Relaxed structures: Co

The outermost plane of Co on both faces of a (0001) film of Co was replaced by Ni, Cu or Ir. The film has 4 atoms in its cell. They relaxed, at the in-plane lattice that an earlier step gave it.

A (0001) film of Co, about 8 Å thick, with Ni for the outermost Co, spin-polarized, relaxed in PBEsol (VASP):
4
Lattice="2.4524 0 0 -1.2262 2.1239 0 0 0 18.875" pbc="T T F"
Ni 0 1.416 6.501
Co 1.226 0.708 8.465
Co 0 1.416 10.41
Ni 1.226 0.708 12.374

A (0001) film of Co, about 8 Å thick, with Ir for the outermost Co, spin-polarized, relaxed in PBEsol (VASP):
4
Lattice="2.4524 0 0 -1.2262 2.1239 0 0 0 18.875" pbc="T T F"
Ir 0 1.416 6.309
Co 1.226 0.708 8.458
Co 0 1.416 10.417
Ir 1.226 0.708 12.566
